Relaxed structures: Al8As3Sb5

Hydrostatic pressure was applied to Al8As3Sb5. The atoms and the lattice relaxed at each pressure.

Al8As3Sb5 (R3m), relaxed in HSE06 (VASP):
{"group": "R3m", "cell": {"a": 4.234, "c": 83.039}, "sites": [["Al", "3a", 0, 0, 0.0037], ["Al", "3a", 0, 0, 0.1242], ["Al", "3a", 0, 0, 0.2499], ["Al", "3a", 0, 0, 0.3806], ["Al", "3a", 0, 0, 0.496], ["Al", "3a", 0, 0, 0.6268], ["Al", "3a", 0, 0, 0.7524], ["Al", "3a", 0, 0, 0.873], ["As", "3a", 0, 0, 0.1539], ["As", "3a", 0, 0, 0.4103], ["As", "3a", 0, 0, 0.7821], ["Sb", "3a", 0, 0, 0.0357], ["Sb", "3a", 0, 0, 0.2819], ["Sb", "3a", 0, 0, 0.5281], ["Sb", "3a", 0, 0, 0.6588], ["Sb", "3a", 0, 0, 0.905]]}

Al8As3Sb5 (R3m), relaxed in PBEsol (VASP):
{"group": "R3m", "cell": {"a": 4.234, "c": 83.057}, "sites": [["Al", "3a", 0, 0, 0.1271], ["Al", "3a", 0, 0, 0.2476], ["Al", "3a", 0, 0, 0.3732], ["Al", "3a", 0, 0, 0.5041], ["Al", "3a", 0, 0, 0.6193], ["Al", "3a", 0, 0, 0.7502], ["Al", "3a", 0, 0, 0.8758], ["Al", "3a", 0, 0, 0.9963], ["As", "3a", 0, 0, 0.2179], ["As", "3a", 0, 0, 0.5896], ["As", "3a", 0, 0, 0.8461], ["Sb", "3a", 0, 0, 0.095], ["Sb", "3a", 0, 0, 0.3412], ["Sb", "3a", 0, 0, 0.472], ["Sb", "3a", 0, 0, 0.7181], ["Sb", "3a", 0, 0, 0.9643]]}

Al8As3Sb5 (R3m), relaxed in r2SCAN (VASP):
{"group": "R3m", "cell": {"a": 4.24, "c": 83.188}, "sites": [["Al", "3a", 0, 0, 0.0037], ["Al", "3a", 0, 0, 0.1242], ["Al", "3a", 0, 0, 0.2499], ["Al", "3a", 0, 0, 0.3807], ["Al", "3a", 0, 0, 0.496], ["Al", "3a", 0, 0, 0.6268], ["Al", "3a", 0, 0, 0.7524], ["Al", "3a", 0, 0, 0.8729], ["As", "3a", 0, 0, 0.1539], ["As", "3a", 0, 0, 0.4103], ["As", "3a", 0, 0, 0.7821], ["Sb", "3a", 0, 0, 0.0358], ["Sb", "3a", 0, 0, 0.2819], ["Sb", "3a", 0, 0, 0.5281], ["Sb", "3a", 0, 0, 0.6588], ["Sb", "3a", 0, 0, 0.905]]}

Al8As3Sb5 (R3m), at 2 GPa, relaxed in HSE06 (VASP):
{"group": "R3m", "cell": {"a": 4.191, "c": 82.239}, "sites": [["Al", "3a", 0, 0, 0.1271], ["Al", "3a", 0, 0, 0.2476], ["Al", "3a", 0, 0, 0.3732], ["Al", "3a", 0, 0, 0.5041], ["Al", "3a", 0, 0, 0.6193], ["Al", "3a", 0, 0, 0.7501], ["Al", "3a", 0, 0, 0.8758], ["Al", "3a", 0, 0, 0.9963], ["As", "3a", 0, 0, 0.2179], ["As", "3a", 0, 0, 0.5896], ["As", "3a", 0, 0, 0.8461], ["Sb", "3a", 0, 0, 0.095], ["Sb", "3a", 0, 0, 0.3412], ["Sb", "3a", 0, 0, 0.472], ["Sb", "3a", 0, 0, 0.7181], ["Sb", "3a", 0, 0, 0.9643]]}

Al8As3Sb5 (R3m), at 2 GPa, relaxed in PBEsol (VASP):
{"group": "R3m", "cell": {"a": 4.188, "c": 82.225}, "sites": [["Al", "3a", 0, 0, 0.0038], ["Al", "3a", 0, 0, 0.1242], ["Al", "3a", 0, 0, 0.2498], ["Al", "3a", 0, 0, 0.3808], ["Al", "3a", 0, 0, 0.4958], ["Al", "3a", 0, 0, 0.6268], ["Al", "3a", 0, 0, 0.7525], ["Al", "3a", 0, 0, 0.8729], ["As", "3a", 0, 0, 0.1539], ["As", "3a", 0, 0, 0.4105], ["As", "3a", 0, 0, 0.7822], ["Sb", "3a", 0, 0, 0.0358], ["Sb", "3a", 0, 0, 0.2818], ["Sb", "3a", 0, 0, 0.5279], ["Sb", "3a", 0, 0, 0.6588], ["Sb", "3a", 0, 0, 0.9049]]}

Al8As3Sb5 (R3m), at 2 GPa, relaxed in r2SCAN (VASP):
{"group": "R3m", "cell": {"a": 4.196, "c": 82.389}, "sites": [["Al", "3a", 0, 0, 0.1271], ["Al", "3a", 0, 0, 0.2475], ["Al", "3a", 0, 0, 0.3732], ["Al", "3a", 0, 0, 0.5041], ["Al", "3a", 0, 0, 0.6192], ["Al", "3a", 0, 0, 0.7502], ["Al", "3a", 0, 0, 0.8758], ["Al", "3a", 0, 0, 0.9962], ["As", "3a", 0, 0, 0.2179], ["As", "3a", 0, 0, 0.5896], ["As", "3a", 0, 0, 0.8461], ["Sb", "3a", 0, 0, 0.0951], ["Sb", "3a", 0, 0, 0.3412], ["Sb", "3a", 0, 0, 0.472], ["Sb", "3a", 0, 0, 0.7181], ["Sb", "3a", 0, 0, 0.9642]]}

Al8As3Sb5 (R3m), at 4 GPa, relaxed in HSE06 (VASP):
{"group": "R3m", "cell": {"a": 4.152, "c": 81.538}, "sites": [["Al", "3a", 0, 0, 0.1271], ["Al", "3a", 0, 0, 0.2476], ["Al", "3a", 0, 0, 0.3732], ["Al", "3a", 0, 0, 0.5041], ["Al", "3a", 0, 0, 0.6192], ["Al", "3a", 0, 0, 0.7502], ["Al", "3a", 0, 0, 0.8758], ["Al", "3a", 0, 0, 0.9962], ["As", "3a", 0, 0, 0.2178], ["As", "3a", 0, 0, 0.5895], ["As", "3a", 0, 0, 0.8461], ["Sb", "3a", 0, 0, 0.0951], ["Sb", "3a", 0, 0, 0.3412], ["Sb", "3a", 0, 0, 0.4721], ["Sb", "3a", 0, 0, 0.7181], ["Sb", "3a", 0, 0, 0.9642]]}

Al8As3Sb5 (R3m), at 4 GPa, relaxed in PBEsol (VASP):
{"group": "R3m", "cell": {"a": 4.148, "c": 81.498}, "sites": [["Al", "3a", 0, 0, 0.1272], ["Al", "3a", 0, 0, 0.2475], ["Al", "3a", 0, 0, 0.3731], ["Al", "3a", 0, 0, 0.5043], ["Al", "3a", 0, 0, 0.6191], ["Al", "3a", 0, 0, 0.7502], ["Al", "3a", 0, 0, 0.8759], ["Al", "3a", 0, 0, 0.9961], ["As", "3a", 0, 0, 0.2177], ["As", "3a", 0, 0, 0.5893], ["As", "3a", 0, 0, 0.8461], ["Sb", "3a", 0, 0, 0.0952], ["Sb", "3a", 0, 0, 0.3412], ["Sb", "3a", 0, 0, 0.4722], ["Sb", "3a", 0, 0, 0.7182], ["Sb", "3a", 0, 0, 0.9642]]}

Al8As3Sb5 (R3m), at 4 GPa, relaxed in r2SCAN (VASP):
{"group": "R3m", "cell": {"a": 4.157, "c": 81.687}, "sites": [["Al", "3a", 0, 0, 0.1271], ["Al", "3a", 0, 0, 0.2475], ["Al", "3a", 0, 0, 0.3732], ["Al", "3a", 0, 0, 0.5042], ["Al", "3a", 0, 0, 0.6191], ["Al", "3a", 0, 0, 0.7502], ["Al", "3a", 0, 0, 0.8758], ["Al", "3a", 0, 0, 0.9962], ["As", "3a", 0, 0, 0.2178], ["As", "3a", 0, 0, 0.5894], ["As", "3a", 0, 0, 0.8461], ["Sb", "3a", 0, 0, 0.0952], ["Sb", "3a", 0, 0, 0.3412], ["Sb", "3a", 0, 0, 0.4722], ["Sb", "3a", 0, 0, 0.7182], ["Sb", "3a", 0, 0, 0.9642]]}

Al8As3Sb5 (R3m), at 8 GPa, relaxed in HSE06 (VASP):
{"group": "R3m", "cell": {"a": 4.087, "c": 80.338}, "sites": [["Al", "3a", 0, 0, 0.1272], ["Al", "3a", 0, 0, 0.2475], ["Al", "3a", 0, 0, 0.3731], ["Al", "3a", 0, 0, 0.5043], ["Al", "3a", 0, 0, 0.619], ["Al", "3a", 0, 0, 0.7502], ["Al", "3a", 0, 0, 0.8759], ["Al", "3a", 0, 0, 0.9961], ["As", "3a", 0, 0, 0.2177], ["As", "3a", 0, 0, 0.5893], ["As", "3a", 0, 0, 0.8461], ["Sb", "3a", 0, 0, 0.0952], ["Sb", "3a", 0, 0, 0.3412], ["Sb", "3a", 0, 0, 0.4723], ["Sb", "3a", 0, 0, 0.7182], ["Sb", "3a", 0, 0, 0.9642]]}

Al8As3Sb5 (R3m), at 8 GPa, relaxed in PBEsol (VASP):
{"group": "R3m", "cell": {"a": 4.081, "c": 80.27}, "sites": [["Al", "3a", 0, 0, 0.1273], ["Al", "3a", 0, 0, 0.2475], ["Al", "3a", 0, 0, 0.3731], ["Al", "3a", 0, 0, 0.5045], ["Al", "3a", 0, 0, 0.6189], ["Al", "3a", 0, 0, 0.7502], ["Al", "3a", 0, 0, 0.8759], ["Al", "3a", 0, 0, 0.996], ["As", "3a", 0, 0, 0.2177], ["As", "3a", 0, 0, 0.5891], ["As", "3a", 0, 0, 0.8461], ["Sb", "3a", 0, 0, 0.0954], ["Sb", "3a", 0, 0, 0.3412], ["Sb", "3a", 0, 0, 0.4724], ["Sb", "3a", 0, 0, 0.7183], ["Sb", "3a", 0, 0, 0.9641]]}

Al8As3Sb5 (R3m), at 8 GPa, relaxed in r2SCAN (VASP):
{"group": "R3m", "cell": {"a": 4.091, "c": 80.493}, "sites": [["Al", "3a", 0, 0, 0.004], ["Al", "3a", 0, 0, 0.1241], ["Al", "3a", 0, 0, 0.2498], ["Al", "3a", 0, 0, 0.3811], ["Al", "3a", 0, 0, 0.4956], ["Al", "3a", 0, 0, 0.6269], ["Al", "3a", 0, 0, 0.7525], ["Al", "3a", 0, 0, 0.8728], ["As", "3a", 0, 0, 0.1539], ["As", "3a", 0, 0, 0.4108], ["As", "3a", 0, 0, 0.7823], ["Sb", "3a", 0, 0, 0.0359], ["Sb", "3a", 0, 0, 0.2818], ["Sb", "3a", 0, 0, 0.5276], ["Sb", "3a", 0, 0, 0.6588], ["Sb", "3a", 0, 0, 0.9047]]}
